Relaxed structures: Pd3NiGa4

In Pd3NiGa4, one Ni atom in 4 was replaced by Mn or Au. All runs used one cell of 32 atoms, in which the atoms and the lattice relaxed.

Mn substituting for Ni in Pd3NiGa4 (R3), 1 in 4, spin-polarized, relaxed in r2SCAN:
{"group": "R3", "cell": {"a": 13.775, "c": 8.405}, "sites": [["Ga", "3a", 0, 0, 0.7012], ["Ga", "9b", 0.0025, 0.5018, 0.7064], ["Ga", "9b", 0.0217, 0.6393, 0.2406], ["Ga", "9b", 0.0248, 0.1467, 0.2549], ["Ga", "9b", 0.0272, 0.2174, 0.5745], ["Ga", "9b", 0.1873, 0.4606, 0.5634], ["Mn", "3a", 0, 0, 0.0117], ["Ni", "9b", 0.165, 0.8304, 0.331], ["Pd", "9b", 0.0467, 0.3453, 0.8085], ["Pd", "9b", 0.0496, 0.8471, 0.8115], ["Pd", "9b", 0.1334, 0.1217, 0.4791], ["Pd", "9b", 0.1618, 0.7039, 0.8091]]}

Mn substituting for Ni in Pd3NiGa4 (R3), 1 in 4, spin-polarized, relaxed in PBEsol:
{"group": "R3", "cell": {"a": 13.71, "c": 8.336}, "sites": [["Ga", "3a", 0, 0, 0.2956], ["Ga", "9b", 0.0498, 0.6942, 0.0926], ["Ga", "9b", 0.0571, 0.2024, 0.1013], ["Ga", "9b", 0.1433, 0.4483, 0.0934], ["Ga", "9b", 0.1435, 0.0246, 0.7498], ["Ga", "9b", 0.1672, 0.8322, 0.6259], ["Mn", "3a", 0, 0, 0.9921], ["Ni", "9b", 0.0006, 0.5016, 0.0002], ["Pd", "9b", 0.0123, 0.3806, 0.5243], ["Pd", "9b", 0.0123, 0.8794, 0.5209], ["Pd", "9b", 0.0371, 0.8264, 0.8575], ["Pd", "9b", 0.1795, 0.716, 0.8549]]}

Au substituting for Ni in Pd3NiGa4 (R3), 1 in 4, relaxed in r2SCAN:
{"group": "R3", "cell": {"a": 13.806, "c": 8.388}, "sites": [["Au", "3a", 0, 0, 0.0043], ["Ga", "3a", 0, 0, 0.6967], ["Ga", "9b", 0.002, 0.5011, 0.7074], ["Ga", "9b", 0.023, 0.6394, 0.2397], ["Ga", "9b", 0.0237, 0.1444, 0.2501], ["Ga", "9b", 0.0257, 0.2163, 0.5757], ["Ga", "9b", 0.1874, 0.4591, 0.5688], ["Ni", "9b", 0.1656, 0.8316, 0.332], ["Pd", "9b", 0.0471, 0.3448, 0.8107], ["Pd", "9b", 0.0484, 0.8443, 0.8082], ["Pd", "9b", 0.1321, 0.1217, 0.4771], ["Pd", "9b", 0.156, 0.7025, 0.8133]]}

Au substituting for Ni in Pd3NiGa4 (R3), 1 in 4, relaxed in PBEsol:
{"group": "R3", "cell": {"a": 13.741, "c": 8.353}, "sites": [["Au", "3a", 0, 0, 0.9952], ["Ga", "3a", 0, 0, 0.3033], ["Ga", "9b", 0.0503, 0.6943, 0.0933], ["Ga", "9b", 0.0607, 0.2069, 0.0976], ["Ga", "9b", 0.1429, 0.45, 0.0913], ["Ga", "9b", 0.1438, 0.0235, 0.75], ["Ga", "9b", 0.1676, 0.8321, 0.626], ["Ni", "9b", 0.0006, 0.5017, 0.0007], ["Pd", "9b", 0.011, 0.8785, 0.5231], ["Pd", "9b", 0.0118, 0.3807, 0.523], ["Pd", "9b", 0.0358, 0.8224, 0.8537], ["Pd", "9b", 0.1782, 0.7151, 0.8585]]}
